Relaxed structures: La3Sc

The amount of Hf in La3Sc was varied, by putting it in place of one Sc atom in cells of 36 and 20 atoms. In each cell the atoms and the lattice relaxed.

La3Sc (Imm2), relaxed in r2SCAN:
{"group": "Imm2", "cell": {"a": 3.725, "b": 11.76, "c": 6.278}, "sites": [["La", "2b", 0, 0.5, 0.3204], ["La", "4d", 0, 0.2651, 0.6758], ["Sc", "2a", 0, 0, 0.3279]]}

Hf substituting for Sc in La3Sc (Imm2), 11.1% Hf, relaxed in r2SCAN (doubtful: the cells may differ in a second way, such as a distortion that only some of them made, so their differences needn't come from the stated change):
{"group": "Imm2", "cell": {"a": 11.338, "b": 11.688, "c": 18.542}, "sites": [["Hf", "2a", 0, 0, 0.1003], ["La", "2b", 0, 0.5, 0.1106], ["La", "2b", 0, 0.5, 0.4446], ["La", "2b", 0, 0.5, 0.7516], ["La", "4c", 0.1588, 0, 0.9372], ["La", "4c", 0.1662, 0, 0.599], ["La", "4c", 0.1766, 0, 0.278], ["La", "4d", 0, 0.2416, 0.2258], ["La", "4d", 0, 0.2676, 0.883], ["La", "4d", 0, 0.2782, 0.5744], ["La", "8e", 0.156, 0.243, 0.0581], ["La", "8e", 0.161, 0.2426, 0.4015], ["La", "8e", 0.1726, 0.2292, 0.7276], ["Sc", "2a", 0, 0, 0.4392], ["Sc", "2a", 0, 0, 0.7694], ["Sc", "4c", 0.1556, 0.5, 0.9392], ["Sc", "4c", 0.1582, 0.5, 0.2749], ["Sc", "4c", 0.212, 0.5, 0.6062]]}

Hf substituting for Sc in La3Sc (Imm2), 11.1% Hf, relaxed in PBEsol:
{"group": "Imm2", "cell": {"a": 10.75, "b": 11.555, "c": 18.238}, "sites": [["Hf", "2a", 0, 0, 0.1106], ["La", "2b", 0, 0.5, 0.1089], ["La", "2b", 0, 0.5, 0.4412], ["La", "2b", 0, 0.5, 0.7688], ["La", "4c", 0.1629, 0, 0.9443], ["La", "4c", 0.1653, 0, 0.2734], ["La", "4c", 0.1669, 0, 0.6067], ["La", "4d", 0, 0.2538, 0.2237], ["La", "4d", 0, 0.261, 0.8883], ["La", "4d", 0, 0.2626, 0.5596], ["La", "8e", 0.1615, 0.2418, 0.0589], ["La", "8e", 0.1656, 0.2399, 0.7253], ["La", "8e", 0.166, 0.2419, 0.3925], ["Sc", "2a", 0, 0, 0.4424], ["Sc", "2a", 0, 0, 0.7761], ["Sc", "4c", 0.1641, 0.5, 0.9414], ["Sc", "4c", 0.1659, 0.5, 0.2763], ["Sc", "4c", 0.1829, 0.5, 0.6089]]}

Hf substituting for Sc in La3Sc (Imm2), 20% Hf, relaxed in r2SCAN:
20
Lattice="5.5232 5.8741 3.1394 5.5232 -5.8741 3.1394 7.3623 0 -6.2752" pbc="T T T"
La 9.152 0 -5.185
Sc 3.594 0 -2.086
Sc 7.315 0 -2.055
Sc 11.085 0 -2.106
La 9.236 -2.733 -1.127
La 9.236 2.733 -1.127
La 12.91 -2.661 -1.014
La 12.91 2.661 -1.014
La 5.485 0 1.058
La 9.227 0 1.14
La 16.635 0 1.087
La 12.878 0 1.215
La 3.751 -3.184 2.064
La 7.257 -3.163 2.083
La 11.027 -3.042 2.082
La 11.027 3.042 2.082
La 3.751 3.184 2.064
La 7.257 3.163 2.083
Hf 11.061 0 4.031
Sc 7.456 0 4.179

Hf substituting for Sc in La3Sc (Imm2), 20% Hf, relaxed in PBEsol:
20
Lattice="5.313 5.8003 3.0406 5.313 -5.8003 3.0406 7.0853 0 -6.0836" pbc="T T T"
La 8.794 0 -5.088
Sc 10.624 0 -2.066
Sc 3.46 0 -2.029
Sc 7.066 0 -2.021
La 8.904 -2.799 -1.049
La 12.401 -2.721 -0.973
La 12.401 2.721 -0.973
La 8.904 2.799 -1.049
La 5.295 0 1.031
La 15.993 0 0.978
La 8.88 0 1.052
La 12.346 0 1.127
La 3.59 -3.02 1.999
La 7.029 -3.033 2.004
La 3.59 3.02 1.999
La 7.029 3.033 2.004
La 10.632 -2.989 2.054
La 10.632 2.989 2.054
Hf 10.594 0 3.987
Sc 7.175 0 4.061
